Relaxed structures: BPC2

Films of BPC2 with (110) faces were cut to different thicknesses. Each has the bulk's composition, and bare surfaces. Indices refer to the conventional cell of the ordered crystal (P2221). On the tetragonal axes of the simpler crystal in which B and C aren't told apart, (110) is of the type {112}. The in-plane lattice was held at the bulk's, and all atoms relaxed.

BPC2 (P2221), relaxed in PBEsol (VASP):
{"group": "P222_1", "cell": {"a": 4.035, "b": 4.058, "c": 4.01}, "sites": [["B", "2c", 0, 0.2945, 0.75], ["C", "2b", 0.2622, 0.5, 0.5], ["C", "2d", 0.5, 0.2824, 0.25], ["P", "2a", 0.2478, 0, 0]]}

The (110) surface of BPC2 (P2221), 5.7 Å film, relaxed in PBEsol (VASP):
16
Lattice="4.0103 0 0 0 5.7225 0 0 0 17.5464" pbc="T T F"
P 2.03 3.746 6.305
B 2.721 1.976 6.691
C 2.141 0.614 7.061
C 2.953 5.097 7.115
P 0.054 2.159 7.907
C 0.965 0.591 8.01
B 1.081 3.751 8.083
C 0.085 5.033 8.078
C 2.97 2.318 9.536
C 2.09 3.599 9.469
B 3.086 4.881 9.463
P 2.06 0.75 9.639
C 0.947 3.534 10.431
C 0.136 2.296 10.485
B 0.716 0.933 10.856
P 0.025 4.886 11.241

The (110) surface of BPC2 (P2221), 8.6 Å film, relaxed in PBEsol (VASP):
24
Lattice="4.0103 0 0 0 5.7225 0 0 0 20.4076" pbc="T T F"
P 1.99 3.75 6.328
B 2.715 2.014 6.729
C 2.145 0.639 7.063
C 2.939 5.111 7.123
C 0.932 0.609 7.997
P 0.028 2.182 7.975
C 0.092 5.023 8.036
B 1.088 3.713 8.135
B 3.006 4.879 9.366
P 2.032 0.748 9.505
C 2.042 3.547 9.516
C 3.047 2.281 9.581
C 1.042 3.506 10.827
C 0.037 2.239 10.892
P 0.027 5.039 10.902
B 1.001 0.908 11.042
B 3.094 2.074 12.273
C 2.097 0.764 12.371
P 2.033 3.605 12.432
C 2.937 5.178 12.411
C 0.934 0.676 13.285
C 0.14 5.147 13.345
B 0.71 3.773 13.678
P 3.995 2.037 14.079

The (110) surface of BPC2 (P2221), 11.4 Å film, relaxed in PBEsol (VASP):
32
Lattice="4.0103 0 0 0 5.7225 0 0 0 23.2688" pbc="T T F"
P 1.983 3.749 6.322
B 2.707 2 6.709
C 2.135 0.633 7.055
C 2.929 5.104 7.115
P 0.024 2.175 7.949
C 0.923 0.604 8.002
C 0.073 5.019 8.049
B 1.077 3.718 8.131
B 2.996 4.884 9.39
P 2.022 0.748 9.502
C 2.033 3.55 9.5
C 3.045 2.276 9.552
C 1.025 3.512 10.805
C 0.028 2.218 10.863
P 0.026 5.052 10.922
B 1.034 0.884 11.065
B 3.04 2.057 12.204
P 2.031 3.612 12.347
C 2.033 0.724 12.405
C 3.03 5.153 12.464
C 1.04 0.666 13.716
P 0.017 2.194 13.767
C 0.028 5.114 13.769
B 0.991 3.78 13.879
B 3.082 4.946 15.138
C 2.079 3.645 15.22
P 2.029 0.766 15.32
C 2.928 2.337 15.266
C 0.13 2.309 16.214
C 0.924 3.56 16.153
B 0.702 0.941 16.56
P 3.988 4.915 16.947

The (110) surface of BPC2 (P2221), 14.3 Å film, relaxed in PBEsol (VASP):
40
Lattice="4.0103 0 0 0 5.7225 0 0 0 26.13" pbc="T T F"
P 1.977 3.75 6.324
B 2.703 2.004 6.711
C 2.131 0.636 7.054
C 2.924 5.107 7.115
C 0.918 0.606 8.001
P 0.018 2.177 7.953
C 0.07 5.021 8.045
B 1.072 3.717 8.132
B 2.99 4.884 9.384
P 2.018 0.749 9.498
C 2.027 3.549 9.504
C 3.039 2.276 9.558
C 1.018 3.512 10.811
C 0.022 2.218 10.874
P 0.023 5.051 10.909
B 1.028 0.885 11.058
B 3.029 2.062 12.22
P 2.023 3.613 12.35
C 2.027 0.725 12.39
C 3.03 5.145 12.442
C 1.024 0.674 13.688
C 0.022 5.093 13.739
P 0.018 2.205 13.78
B 1.024 3.757 13.91
B 3.034 4.934 15.072
P 2.028 0.768 15.221
C 3.023 2.307 15.319
C 2.027 3.601 15.256
C 0.022 2.27 16.626
C 1.034 3.543 16.572
P 0.013 5.07 16.632
B 0.985 0.935 16.746
B 3.077 2.102 17.998
C 2.075 0.798 18.085
C 2.923 5.213 18.129
P 2.023 3.642 18.177
C 0.919 0.712 19.015
C 0.126 5.183 19.076
B 0.698 3.815 19.419
P 3.982 2.069 19.806
